Cubic Ta3NbRu12 from first principles

Ta3NbRu12 was derived from NbRu3 (Pm-3m) by replacing 75% of the Nb by Ta in an ordered pattern.

We optimised the atoms and lattice with plane-wave r2SCAN in our DFT code, keeping the symmetry. For comparison we relaxed it with the hybrid HSE06 (our DFT code) and PBEsol (our DFT code).

Computing times, on virtual CPUs of a shared AMD EPYC server
Method | k-points | One run
r2SCAN (our DFT code) | 6×6×6 | 69 s on 1 CPU
r2SCAN (VASP) | 6×6×6 | not given
PBEsol (our DFT code) | 6×6×6 | 39 s on 1 CPU
revTPSS (VASP) | 6×6×6 | not given
HSE06 (our DFT code) | 6×6×6 | 55 s on 16 CPUs
One run is the wall time to compute the 16-atom cell from scratch, at fixed geometry with those k-points, plus any analysis of its bands, orbitals and charges, which differs between methods.

HSE06 tends to make a metal's bands too wide and its moments too large, so a GGA is often nearer to measurement. The density of states is a broadened average over interpolated bands, and can be 20% or more from the value at the Fermi level itself. The k-mesh alone can make changes of about 3% in the density of states, so its trend here is hardly resolved.

Property | r2SCAN | HSE06 | PBEsol
Formation energy (eV/atom) | −0.190 | −0.235 | −0.167
Volume per atom (Å³) | 14.51 | 14.28 | 14.30
Bulk modulus (GPa) | n/a | 312 | 303
Density of states within 0.4 eV of E_F (states/eV per atom) | 1.06 | 0.85 | 1.10

It has no band gap in r2SCAN, and the states at the Fermi level are mainly Ru d. It has none in HSE06 either.

At 0 K, PBEsol finds no imaginary vibration at the zone centre.

The crystal is cubic (Im-3m). Its primitive cell in fractional coordinates:
a, b, c = 6.705, 6.705, 6.705 Å; α, β, γ = 109.47°, 109.47°, 109.47°
Ta 0 0 0
Ta 0 0.5 0.5
Ta 0.5 0 0.5
Nb 0.5 0.5 0
Ru 0.5 0.2497 0.2503
Ru 0.5 0.7503 0.7497
Ru 0.9994 0.2497 0.7497
Ru 0.0006 0.7503 0.2503
Ru 0.2497 0.7503 0
Ru 0.2497 0.2497 0.4994
Ru 0.7503 0.7503 0.5006
Ru 0.7503 0.2497 0
Ru 0.2497 0.9994 0.7497
Ru 0.2497 0.5 0.2503
Ru 0.7503 0.0006 0.2503
Ru 0.7503 0.5 0.7497